Crystal record: AgAuS (P21/m)

The starting structure is a calculated one, made by putting other elements into a structure from the Materials Project or the Crystallography Open Database and relaxing it with the learned potential PET-OMat.

Method
Structure relaxed by r2SCAN+D3(BJ) in our DFT code. Relaxed separately: the hybrid HSE06+D3(BJ) (VASP) and rVV10 (our DFT code).

Computing times, on virtual CPUs of a shared AMD EPYC server
Method | k-points | One run
r2SCAN+D3(BJ) (our DFT code) | 7×4×5 | 40 s on 1 CPU
r2SCAN+D3(BJ) (VASP) | 7×4×5 | not given
rVV10 (our DFT code) | 7×4×5 | 33 s on 1 CPU
MN15-L (VASP) | 7×4×5 | not given
r2SCAN+rVV10 (VASP) | 7×4×5 | not given
r2SCANh (VASP) | 4×3×3 | not given
HSE06+D3(BJ) (VASP) | 4×3×3 | not given
One run is the wall time to compute the 6-atom cell from scratch, at fixed geometry with those k-points, plus any analysis of its bands, orbitals and charges, which differs between methods. Semilocal runs correct the energies, forces and stresses of HSE06+D3(BJ) (VASP) for a coarse k-mesh, and a single run's time leaves them out.

The formation energy's elemental references include the S8 molecule. HSE06+D3(BJ) (VASP): In tests on layered crystals, this functional made a layer's own lattice about 1% too small, and put the layers about 3% too close. The HSE06+D3(BJ) k-mesh is coarse, which can put its gap about 0.05 eV off.

Structure
The crystal is monoclinic (P21/m). Its primitive cell in extended XYZ format, in Å:
6
Lattice="0 1.3723 3.8472 5.9566 0 0 0 5.746 0.0399" pbc="T T T"
S 4.467 1.573 1.276
S 1.489 5.546 2.611
Ag 2.978 0 0
Ag 0 0 0
Au 2.978 2.873 0.02
Au 0 2.873 0.02

Properties
Property | r2SCAN+D3(BJ) | HSE06+D3(BJ) | rVV10
Band gap (eV) | 0.45 | 0.56 | 0.54
Formation energy (eV/atom) | −0.093 | −0.045 | −0.065
Volume per atom (Å³) | 21.89 | 21.26 | 23.26
Bulk modulus (GPa) | n/a | n/a | 37
Harmonic-mean electron mass (m_e) | 0.126 | 0.142 | 0.137
Harmonic-mean hole mass (m_e) | 0.20 | 0.23 | n/a

In r2SCAN+D3(BJ) the gap is direct; the valence edge is mainly S p and Au d; the conduction edge is mainly Au p and Ag p. The hybrid r2SCANh in the program VASP disagrees on the band gap, giving 0.90 eV. All-electron LDA in the program FLEUR disagrees on the band gap, giving 0.16 eV. Local-orbital PBEsol+D3(BJ) in the program SIESTA has no result, as it relaxes the parent to another structure.

Stability
At 0 K, r2SCAN+D3(BJ) finds a vibration that is very soft or unstable, though rVV10 finds no imaginary vibration at the zone centre.